Relaxed structures: ScGaN2

In ScGaN2, every Sc atom was replaced by Y or In. Each began in the structure of ScGaN2, and the atoms and the lattice relaxed within its symmetry.

ScGaN2 (R-3m), relaxed in TPSS (VASP):
{"group": "R-3m", "cell": {"a": 3.132, "c": 14.902}, "sites": [["Ga", "3a", 0, 0, 0], ["N", "6c", 0, 0, 0.2533], ["Sc", "3b", 0, 0, 0.5]]}

YGaN2 (R-3m), unstable to distortion according to a learned potential, relaxed in TPSS (VASP):
{"group": "R-3m", "cell": {"a": 3.304, "c": 15.357}, "sites": [["Ga", "3a", 0, 0, 0], ["N", "6c", 0, 0, 0.2575], ["Y", "3b", 0, 0, 0.5]]}

YGaN2 (R-3m), unstable to distortion according to a learned potential, relaxed in optB88-vdW (SIESTA):
{"group": "R-3m", "cell": {"a": 3.326, "c": 15.45}, "sites": [["Ga", "3a", 0, 0, 0], ["N", "6c", 0, 0, 0.2565], ["Y", "3b", 0, 0, 0.5]]}

InGaN2 (R-3m), relaxed in TPSS (VASP):
{"group": "R-3m", "cell": {"a": 3.161, "c": 15.57}, "sites": [["Ga", "3a", 0, 0, 0], ["In", "3b", 0, 0, 0.5], ["N", "6c", 0, 0, 0.2582]]}

InGaN2 (R-3m), relaxed in optB88-vdW (SIESTA):
{"group": "R-3m", "cell": {"a": 3.196, "c": 15.74}, "sites": [["Ga", "3a", 0, 0, 0], ["In", "3b", 0, 0, 0.5], ["N", "6c", 0, 0, 0.258]]}

YGaN2 (R-3m), held on the lattice of ScGaN2, relaxed in PBEsol (VASP):
{"group": "R-3m", "cell": {"a": 3.109, "c": 14.773}, "sites": [["Ga", "3a", 0, 0, 0], ["N", "6c", 0, 0, 0.2589], ["Y", "3b", 0, 0, 0.5]]}

YGaN2 (R-3m), held on the lattice of ScGaN2, relaxed in TPSS (VASP):
{"group": "R-3m", "cell": {"a": 3.132, "c": 14.902}, "sites": [["Ga", "3a", 0, 0, 0], ["N", "6c", 0, 0, 0.259], ["Y", "3b", 0, 0, 0.5]]}

YGaN2 (R-3m), held on the lattice of ScGaN2, relaxed in optB88-vdW (SIESTA):
{"group": "R-3m", "cell": {"a": 3.148, "c": 14.959}, "sites": [["Ga", "3a", 0, 0, 0], ["N", "6c", 0, 0, 0.2583], ["Y", "3b", 0, 0, 0.5]]}
